Relaxed structures: TaPt3

Biaxial strain was applied to TaPt3 in the (110) plane. Positive strain is tensile. The atoms and the rest of the lattice relaxed, so that the only stress is the imposed one.

TaPt3 (Pm-3m), relaxed in r2SCAN (VASP):
{"group": "Pm-3m", "cell": {"a": 3.975}, "sites": [["Pt", "3c", 0, 0.5, 0.5], ["Ta", "1a", 0, 0, 0]]}

TaPt3 (Pm-3m), relaxed in TM (VASP):
{"group": "Pm-3m", "cell": {"a": 3.956}, "sites": [["Pt", "3c", 0, 0.5, 0.5], ["Ta", "1a", 0, 0, 0]]}

TaPt3 (Pm-3m), -2% biaxial strain in the (110) plane, relaxed in r2SCAN (VASP):
{"group": "Cmmm", "cell": {"a": 5.509, "b": 5.817, "c": 3.895}, "sites": [["Pt", "2b", 0, 0.5, 0], ["Pt", "4f", 0.25, 0.25, 0.5], ["Ta", "2a", 0, 0, 0]]}

TaPt3 (Pm-3m), -2% biaxial strain in the (110) plane, relaxed in PBEsol (Quantum ESPRESSO):
{"group": "Cmmm", "cell": {"a": 5.474, "b": 5.762, "c": 3.871}, "sites": [["Pt", "2b", 0, 0.5, 0], ["Pt", "4f", 0.25, 0.25, 0.5], ["Ta", "2a", 0, 0, 0]]}

TaPt3 (Pm-3m), -2% biaxial strain in the (110) plane, relaxed in TM (VASP):
{"group": "Cmmm", "cell": {"a": 5.483, "b": 5.763, "c": 3.877}, "sites": [["Pt", "2b", 0, 0.5, 0], ["Pt", "4f", 0.25, 0.25, 0.5], ["Ta", "2a", 0, 0, 0]]}

TaPt3 (Pm-3m), -2% biaxial strain in the (110) plane, relaxed in WC (SIESTA):
{"group": "Cmmm", "cell": {"a": 5.487, "b": 5.775, "c": 3.88}, "sites": [["Pt", "2b", 0, 0.5, 0], ["Pt", "4f", 0.25, 0.25, 0.5], ["Ta", "2a", 0, 0, 0]]}

TaPt3 (Pm-3m), -1% biaxial strain in the (110) plane, relaxed in r2SCAN (VASP):
{"group": "Cmmm", "cell": {"a": 5.565, "b": 5.703, "c": 3.935}, "sites": [["Pt", "2b", 0, 0.5, 0], ["Pt", "4f", 0.25, 0.25, 0.5], ["Ta", "2a", 0, 0, 0]]}

TaPt3 (Pm-3m), -1% biaxial strain in the (110) plane, relaxed in PBEsol (Quantum ESPRESSO):
{"group": "Cmmm", "cell": {"a": 5.53, "b": 5.662, "c": 3.911}, "sites": [["Pt", "2b", 0, 0.5, 0], ["Pt", "4f", 0.25, 0.25, 0.5], ["Ta", "2a", 0, 0, 0]]}

TaPt3 (Pm-3m), -1% biaxial strain in the (110) plane, relaxed in TM (VASP):
{"group": "Cmmm", "cell": {"a": 5.539, "b": 5.668, "c": 3.916}, "sites": [["Pt", "2b", 0, 0.5, 0], ["Pt", "4f", 0.25, 0.25, 0.5], ["Ta", "2a", 0, 0, 0]]}

TaPt3 (Pm-3m), -1% biaxial strain in the (110) plane, relaxed in WC (SIESTA):
{"group": "Cmmm", "cell": {"a": 5.543, "b": 5.672, "c": 3.92}, "sites": [["Pt", "2b", 0, 0.5, 0], ["Pt", "4f", 0.25, 0.25, 0.5], ["Ta", "2a", 0, 0, 0]]}

TaPt3 (Pm-3m), +1% biaxial strain in the (110) plane, relaxed in r2SCAN (VASP):
{"group": "Cmmm", "cell": {"a": 5.559, "b": 5.678, "c": 4.015}, "sites": [["Pt", "2b", 0, 0.5, 0], ["Pt", "4f", 0.25, 0.25, 0.5], ["Ta", "2a", 0, 0, 0]]}

TaPt3 (Pm-3m), +1% biaxial strain in the (110) plane, relaxed in PBEsol (Quantum ESPRESSO):
{"group": "Cmmm", "cell": {"a": 5.527, "b": 5.642, "c": 3.99}, "sites": [["Pt", "2b", 0, 0.5, 0], ["Pt", "4f", 0.25, 0.25, 0.5], ["Ta", "2a", 0, 0, 0]]}

TaPt3 (Pm-3m), +1% biaxial strain in the (110) plane, relaxed in TM (VASP):
{"group": "Cmmm", "cell": {"a": 5.537, "b": 5.65, "c": 3.995}, "sites": [["Pt", "2b", 0, 0.5, 0], ["Pt", "4f", 0.25, 0.25, 0.5], ["Ta", "2a", 0, 0, 0]]}

TaPt3 (Pm-3m), +1% biaxial strain in the (110) plane, relaxed in WC (SIESTA):
{"group": "Cmmm", "cell": {"a": 5.535, "b": 5.655, "c": 3.999}, "sites": [["Pt", "2b", 0, 0.5, 0], ["Pt", "4f", 0.25, 0.25, 0.5], ["Ta", "2a", 0, 0, 0]]}

TaPt3 (Pm-3m), +2% biaxial strain in the (110) plane, relaxed in r2SCAN (VASP):
{"group": "Cmmm", "cell": {"a": 5.51, "b": 5.734, "c": 4.054}, "sites": [["Pt", "2b", 0, 0.5, 0], ["Pt", "4f", 0.25, 0.25, 0.5], ["Ta", "2a", 0, 0, 0]]}

TaPt3 (Pm-3m), +2% biaxial strain in the (110) plane, relaxed in PBEsol (Quantum ESPRESSO):
{"group": "Cmmm", "cell": {"a": 5.48, "b": 5.698, "c": 4.029}, "sites": [["Pt", "2b", 0, 0.5, 0], ["Pt", "4f", 0.25, 0.25, 0.5], ["Ta", "2a", 0, 0, 0]]}

TaPt3 (Pm-3m), +2% biaxial strain in the (110) plane, relaxed in TM (VASP):
{"group": "Cmmm", "cell": {"a": 5.491, "b": 5.706, "c": 4.035}, "sites": [["Pt", "2b", 0, 0.5, 0], ["Pt", "4f", 0.25, 0.25, 0.5], ["Ta", "2a", 0, 0, 0]]}

TaPt3 (Pm-3m), +2% biaxial strain in the (110) plane, relaxed in WC (SIESTA):
{"group": "Cmmm", "cell": {"a": 5.488, "b": 5.711, "c": 4.038}, "sites": [["Pt", "2b", 0, 0.5, 0], ["Pt", "4f", 0.25, 0.25, 0.5], ["Ta", "2a", 0, 0, 0]]}

TaPt3 (Pm-3m), +2% biaxial strain in the (110) plane, other dimensions held, relaxed in r2SCAN (VASP):
{"group": "Cmmm", "cell": {"a": 5.621, "b": 5.734, "c": 4.054}, "sites": [["Pt", "2b", 0, 0.5, 0], ["Pt", "4f", 0.25, 0.25, 0.5], ["Ta", "2a", 0, 0, 0]]}

TaPt3 (Pm-3m), +2% biaxial strain in the (110) plane, other dimensions held, relaxed in PBEsol (Quantum ESPRESSO):
{"group": "Cmmm", "cell": {"a": 5.586, "b": 5.698, "c": 4.029}, "sites": [["Pt", "2b", 0, 0.5, 0], ["Pt", "4f", 0.25, 0.25, 0.5], ["Ta", "2a", 0, 0, 0]]}

TaPt3 (Pm-3m), +2% biaxial strain in the (110) plane, other dimensions held, relaxed in TM (VASP):
{"group": "Cmmm", "cell": {"a": 5.595, "b": 5.706, "c": 4.035}, "sites": [["Pt", "2b", 0, 0.5, 0], ["Pt", "4f", 0.25, 0.25, 0.5], ["Ta", "2a", 0, 0, 0]]}

TaPt3 (Pm-3m), +2% biaxial strain in the (110) plane, other dimensions held, relaxed in WC (SIESTA):
{"group": "Cmmm", "cell": {"a": 5.599, "b": 5.711, "c": 4.038}, "sites": [["Pt", "2b", 0, 0.5, 0], ["Pt", "4f", 0.25, 0.25, 0.5], ["Ta", "2a", 0, 0, 0]]}
